Relaxed structures: RuPtCuAl3

In RuPtCuAl3, every Cu atom was replaced by Rh or Ag. Each began in the structure of RuPtCuAl3, and the atoms and the lattice relaxed within its symmetry.

RuPtCuAl3 (Amm2), relaxed in PBEsol (our DFT code):
{"group": "Amm2", "cell": {"a": 3.974, "b": 4.016, "c": 10.355}, "sites": [["Al", "2a", 0, 0, 0.6563], ["Al", "2b", 0.5, 0, 0.1585], ["Al", "2b", 0.5, 0, 0.8586], ["Cu", "2b", 0.5, 0, 0.5004], ["Pt", "2a", 0, 0, 0.3101], ["Ru", "2a", 0, 0, 0.0162]]}

RuPtCuAl3 (Amm2), relaxed in BEEF-vdW (VASP):
{"group": "Amm2", "cell": {"a": 4.019, "b": 4.062, "c": 10.534}, "sites": [["Al", "2a", 0, 0, 0.6568], ["Al", "2b", 0.5, 0, 0.1587], ["Al", "2b", 0.5, 0, 0.8575], ["Cu", "2b", 0.5, 0, 0.501], ["Pt", "2a", 0, 0, 0.309], ["Ru", "2a", 0, 0, 0.0169]]}

RuPtCuAl3 (Amm2), relaxed in BLYP (VASP):
{"group": "Amm2", "cell": {"a": 4.075, "b": 4.11, "c": 10.715}, "sites": [["Al", "2a", 0, 0, 0.6543], ["Al", "2b", 0.5, 0, 0.1583], ["Al", "2b", 0.5, 0, 0.8628], ["Cu", "2b", 0.5, 0, 0.5014], ["Pt", "2a", 0, 0, 0.3044], ["Ru", "2a", 0, 0, 0.0189]]}

RuPtCuAl3 (Amm2), relaxed in r2SCAN+SOC (our DFT code):
{"group": "Amm2", "cell": {"a": 3.979, "b": 4.019, "c": 10.39}, "sites": [["Al", "2a", 0, 0, 0.6569], ["Al", "2b", 0.5, 0, 0.1584], ["Al", "2b", 0.5, 0, 0.8583], ["Cu", "2b", 0.5, 0, 0.5008], ["Pt", "2a", 0, 0, 0.3091], ["Ru", "2a", 0, 0, 0.0164]]}

RuPtCuAl3 (Amm2), relaxed in HSE06 (our DFT code):
{"group": "Amm2", "cell": {"a": 3.987, "b": 4.039, "c": 10.363}, "sites": [["Al", "2a", 0, 0, 0.6551], ["Al", "2b", 0.5, 0, 0.158], ["Al", "2b", 0.5, 0, 0.8609], ["Cu", "2b", 0.5, 0, 0.4992], ["Pt", "2a", 0, 0, 0.3082], ["Ru", "2a", 0, 0, 0.0185]]}

RuPtCuAl3 (Amm2), relaxed in HISS+SOC (our DFT code):
{"group": "Amm2", "cell": {"a": 3.975, "b": 4.021, "c": 10.318}, "sites": [["Al", "2a", 0, 0, 0.6552], ["Al", "2b", 0.5, 0, 0.158], ["Al", "2b", 0.5, 0, 0.8611], ["Cu", "2b", 0.5, 0, 0.4992], ["Pt", "2a", 0, 0, 0.3079], ["Ru", "2a", 0, 0, 0.0187]]}

RuPtRhAl3 (Amm2), relaxed in PBEsol (our DFT code):
{"group": "Amm2", "cell": {"a": 4.113, "b": 4.137, "c": 9.886}, "sites": [["Al", "2a", 0, 0, 0.653], ["Al", "2b", 0.5, 0, 0.1561], ["Al", "2b", 0.5, 0, 0.8645], ["Pt", "2a", 0, 0, 0.3092], ["Rh", "2b", 0.5, 0, 0.5093], ["Ru", "2a", 0, 0, 0.0078]]}

RuPtRhAl3 (Amm2), relaxed in BEEF-vdW (VASP):
{"group": "Amm2", "cell": {"a": 4.163, "b": 4.192, "c": 10.017}, "sites": [["Al", "2a", 0, 0, 0.6531], ["Al", "2b", 0.5, 0, 0.1561], ["Al", "2b", 0.5, 0, 0.8647], ["Pt", "2a", 0, 0, 0.3076], ["Rh", "2b", 0.5, 0, 0.5107], ["Ru", "2a", 0, 0, 0.0079]]}

RuPtRhAl3 (Amm2), relaxed in BLYP (VASP):
{"group": "Amm2", "cell": {"a": 4.205, "b": 4.224, "c": 10.323}, "sites": [["Al", "2a", 0, 0, 0.6485], ["Al", "2b", 0.5, 0, 0.1553], ["Al", "2b", 0.5, 0, 0.8739], ["Pt", "2a", 0, 0, 0.302], ["Rh", "2b", 0.5, 0, 0.511], ["Ru", "2a", 0, 0, 0.0092]]}

RuPtRhAl3 (Amm2), relaxed in r2SCAN+SOC (our DFT code):
{"group": "Amm2", "cell": {"a": 4.125, "b": 4.152, "c": 9.878}, "sites": [["Al", "2a", 0, 0, 0.6535], ["Al", "2b", 0.5, 0, 0.1562], ["Al", "2b", 0.5, 0, 0.8643], ["Pt", "2a", 0, 0, 0.3085], ["Rh", "2b", 0.5, 0, 0.51], ["Ru", "2a", 0, 0, 0.0075]]}

RuPtRhAl3 (Amm2), relaxed in HSE06 (our DFT code):
{"group": "Amm2", "cell": {"a": 4.106, "b": 4.137, "c": 9.952}, "sites": [["Al", "2a", 0, 0, 0.65], ["Al", "2b", 0.5, 0, 0.1551], ["Al", "2b", 0.5, 0, 0.8692], ["Pt", "2a", 0, 0, 0.3073], ["Rh", "2b", 0.5, 0, 0.5089], ["Ru", "2a", 0, 0, 0.0094]]}

RuPtRhAl3 (Amm2), relaxed in HISS+SOC (our DFT code):
{"group": "Amm2", "cell": {"a": 4.1, "b": 4.122, "c": 9.888}, "sites": [["Al", "2a", 0, 0, 0.6497], ["Al", "2b", 0.5, 0, 0.1555], ["Al", "2b", 0.5, 0, 0.8693], ["Pt", "2a", 0, 0, 0.3073], ["Rh", "2b", 0.5, 0, 0.5085], ["Ru", "2a", 0, 0, 0.0096]]}

RuPtAgAl3 (Amm2), relaxed in PBEsol (our DFT code):
{"group": "Amm2", "cell": {"a": 4.042, "b": 4.119, "c": 10.567}, "sites": [["Ag", "2b", 0.5, 0, 0.4984], ["Al", "2a", 0, 0, 0.6602], ["Al", "2b", 0.5, 0, 0.1619], ["Al", "2b", 0.5, 0, 0.8553], ["Pt", "2a", 0, 0, 0.3047], ["Ru", "2a", 0, 0, 0.0195]]}

RuPtAgAl3 (Amm2), relaxed in BEEF-vdW (VASP):
{"group": "Amm2", "cell": {"a": 4.089, "b": 4.172, "c": 10.77}, "sites": [["Ag", "2b", 0.5, 0, 0.4981], ["Al", "2a", 0, 0, 0.6609], ["Al", "2b", 0.5, 0, 0.1624], ["Al", "2b", 0.5, 0, 0.8536], ["Pt", "2a", 0, 0, 0.3038], ["Ru", "2a", 0, 0, 0.0212]]}

RuPtAgAl3 (Amm2), relaxed in BLYP (VASP):
{"group": "Amm2", "cell": {"a": 4.133, "b": 4.225, "c": 11.023}, "sites": [["Ag", "2b", 0.5, 0, 0.4965], ["Al", "2a", 0, 0, 0.6584], ["Al", "2b", 0.5, 0, 0.1619], ["Al", "2b", 0.5, 0, 0.8585], ["Pt", "2a", 0, 0, 0.2991], ["Ru", "2a", 0, 0, 0.0257]]}

RuPtAgAl3 (Amm2), relaxed in r2SCAN+SOC (our DFT code):
{"group": "Amm2", "cell": {"a": 4.046, "b": 4.123, "c": 10.631}, "sites": [["Ag", "2b", 0.5, 0, 0.4985], ["Al", "2a", 0, 0, 0.661], ["Al", "2b", 0.5, 0, 0.1622], ["Al", "2b", 0.5, 0, 0.8547], ["Pt", "2a", 0, 0, 0.3037], ["Ru", "2a", 0, 0, 0.02]]}

RuPtAgAl3 (Amm2), relaxed in HSE06 (our DFT code):
{"group": "Amm2", "cell": {"a": 4.05, "b": 4.126, "c": 10.623}, "sites": [["Ag", "2b", 0.5, 0, 0.4975], ["Al", "2a", 0, 0, 0.6594], ["Al", "2b", 0.5, 0, 0.1616], ["Al", "2b", 0.5, 0, 0.8565], ["Pt", "2a", 0, 0, 0.3027], ["Ru", "2a", 0, 0, 0.0223]]}

RuPtAgAl3 (Amm2), relaxed in HISS+SOC (our DFT code):
{"group": "Amm2", "cell": {"a": 4.037, "b": 4.103, "c": 10.589}, "sites": [["Ag", "2b", 0.5, 0, 0.4978], ["Al", "2a", 0, 0, 0.6599], ["Al", "2b", 0.5, 0, 0.1621], ["Al", "2b", 0.5, 0, 0.8559], ["Pt", "2a", 0, 0, 0.3024], ["Ru", "2a", 0, 0, 0.0219]]}

RuPtAgAl3 (Amm2), held on the lattice of RuPtCuAl3, relaxed in r2SCAN (our DFT code):
{"group": "Amm2", "cell": {"a": 3.979, "b": 4.021, "c": 10.391}, "sites": [["Ag", "2b", 0.5, 0, 0.4997], ["Al", "2a", 0, 0, 0.6618], ["Al", "2b", 0.5, 0, 0.1626], ["Al", "2b", 0.5, 0, 0.8521], ["Pt", "2a", 0, 0, 0.306], ["Ru", "2a", 0, 0, 0.0178]]}

RuPtAgAl3 (Amm2), held on the lattice of RuPtCuAl3, relaxed in PBEsol (our DFT code):
{"group": "Amm2", "cell": {"a": 3.974, "b": 4.016, "c": 10.355}, "sites": [["Ag", "2b", 0.5, 0, 0.4997], ["Al", "2a", 0, 0, 0.6613], ["Al", "2b", 0.5, 0, 0.1624], ["Al", "2b", 0.5, 0, 0.8524], ["Pt", "2a", 0, 0, 0.307], ["Ru", "2a", 0, 0, 0.0173]]}

RuPtAgAl3 (Amm2), held on the lattice of RuPtCuAl3, relaxed in BEEF-vdW (VASP):
{"group": "Amm2", "cell": {"a": 4.019, "b": 4.062, "c": 10.533}, "sites": [["Ag", "2b", 0.5, 0, 0.4995], ["Al", "2a", 0, 0, 0.6619], ["Al", "2b", 0.5, 0, 0.1629], ["Al", "2b", 0.5, 0, 0.8509], ["Pt", "2a", 0, 0, 0.3063], ["Ru", "2a", 0, 0, 0.0185]]}

RuPtAgAl3 (Amm2), held on the lattice of RuPtCuAl3, relaxed in BLYP (VASP):
{"group": "Amm2", "cell": {"a": 4.075, "b": 4.11, "c": 10.716}, "sites": [["Ag", "2b", 0.5, 0, 0.4988], ["Al", "2a", 0, 0, 0.6601], ["Al", "2b", 0.5, 0, 0.1626], ["Al", "2b", 0.5, 0, 0.8546], ["Pt", "2a", 0, 0, 0.3027], ["Ru", "2a", 0, 0, 0.0213]]}

RuPtAgAl3 (Amm2), held on the lattice of RuPtCuAl3, relaxed in r2SCAN+SOC (our DFT code):
{"group": "Amm2", "cell": {"a": 3.979, "b": 4.019, "c": 10.39}, "sites": [["Ag", "2b", 0.5, 0, 0.4998], ["Al", "2a", 0, 0, 0.6619], ["Al", "2b", 0.5, 0, 0.1627], ["Al", "2b", 0.5, 0, 0.8519], ["Pt", "2a", 0, 0, 0.3061], ["Ru", "2a", 0, 0, 0.0176]]}

RuPtAgAl3 (Amm2), held on the lattice of RuPtCuAl3, relaxed in HSE06 (our DFT code):
{"group": "Amm2", "cell": {"a": 3.988, "b": 4.039, "c": 10.359}, "sites": [["Ag", "2b", 0.5, 0, 0.499], ["Al", "2a", 0, 0, 0.6607], ["Al", "2b", 0.5, 0, 0.1622], ["Al", "2b", 0.5, 0, 0.8537], ["Pt", "2a", 0, 0, 0.3049], ["Ru", "2a", 0, 0, 0.0194]]}

RuPtAgAl3 (Amm2), held on the lattice of RuPtCuAl3, relaxed in HISS+SOC (our DFT code):
{"group": "Amm2", "cell": {"a": 3.976, "b": 4.022, "c": 10.317}, "sites": [["Ag", "2b", 0.5, 0, 0.4992], ["Al", "2a", 0, 0, 0.661], ["Al", "2b", 0.5, 0, 0.1624], ["Al", "2b", 0.5, 0, 0.8535], ["Pt", "2a", 0, 0, 0.3046], ["Ru", "2a", 0, 0, 0.0193]]}
